Relaxed structures: BeZnTe2

In BeZnTe2, a fraction x of the Be atoms was replaced by Mg. Every composition used one cell of 8 atoms with 2 of these sites, and the atoms and the lattice relaxed.

BeZnTe2 (Pmn21), relaxed in PBEsol (VASP):
{"group": "Pmn2_1", "cell": {"a": 4.123, "b": 8.273, "c": 5.835}, "sites": [["Be", "2a", 0, 0.6165, 0.9988], ["Te", "2a", 0, 0.3893, 0.7317], ["Te", "2a", 0, 0.8621, 0.7715], ["Zn", "2a", 0, 0.1345, 0.9997]]}

BeZnTe2 (Pmn21), relaxed in vdW-DF2 (VASP):
{"group": "Pmn2_1", "cell": {"a": 4.282, "b": 8.606, "c": 6.06}, "sites": [["Be", "2a", 0, 0.6152, 0.996], ["Te", "2a", 0, 0.3916, 0.7287], ["Te", "2a", 0, 0.86, 0.7756], ["Zn", "2a", 0, 0.1365, 0.0014]]}

BeZnTe2 (Pmn21), relaxed in HSE06 (VASP):
{"group": "Pmn2_1", "cell": {"a": 4.147, "b": 8.333, "c": 5.892}, "sites": [["Be", "2a", 0, 0.6157, 0.998], ["Te", "2a", 0, 0.3903, 0.7307], ["Te", "2a", 0, 0.8608, 0.7731], ["Zn", "2a", 0, 0.1351, 0.9998]]}

MgBeZn2Te4 (Pm), relaxed in vdW-DF2 (VASP):
{"group": "Pm", "cell": {"a": 6.316, "b": 4.422, "c": 8.863, "beta": 90.05}, "sites": [["Be", "1b", 0.5058, 0.5, 0.6295], ["Mg", "1a", 0.9983, 0, 0.3868], ["Te", "1a", 0.2411, 0, 0.1199], ["Te", "1a", 0.2884, 0, 0.6302], ["Te", "1b", 0.7238, 0.5, 0.3913], ["Te", "1b", 0.7413, 0.5, 0.8594], ["Zn", "1a", 0.0019, 0, 0.8624], ["Zn", "1b", 0.4961, 0.5, 0.1205]]}

MgBeZn2Te4 (Pm), relaxed in r2SCAN (GPAW):
{"group": "Pm", "cell": {"a": 6.127, "b": 4.273, "c": 8.584, "beta": 90.04}, "sites": [["Be", "1b", 0.5029, 0.5, 0.6318], ["Mg", "1a", 0.9992, 0, 0.3845], ["Te", "1a", 0.2477, 0, 0.1159], ["Te", "1a", 0.2846, 0, 0.6351], ["Te", "1b", 0.7161, 0.5, 0.3873], ["Te", "1b", 0.7466, 0.5, 0.8625], ["Zn", "1a", 0.0011, 0, 0.8655], ["Zn", "1b", 0.4985, 0.5, 0.1175]]}

MgBeZn2Te4 (Pm), relaxed in HSE06 (VASP):
{"group": "Pm", "cell": {"a": 6.156, "b": 4.278, "c": 8.591, "beta": 90.03}, "sites": [["Be", "1b", 0.5033, 0.5, 0.6308], ["Mg", "1a", 0.9994, 0, 0.386], ["Te", "1a", 0.2452, 0, 0.1172], ["Te", "1a", 0.2877, 0, 0.6336], ["Te", "1b", 0.7178, 0.5, 0.3894], ["Te", "1b", 0.7438, 0.5, 0.8604], ["Zn", "1a", 0.001, 0, 0.8638], ["Zn", "1b", 0.4983, 0.5, 0.1188]]}
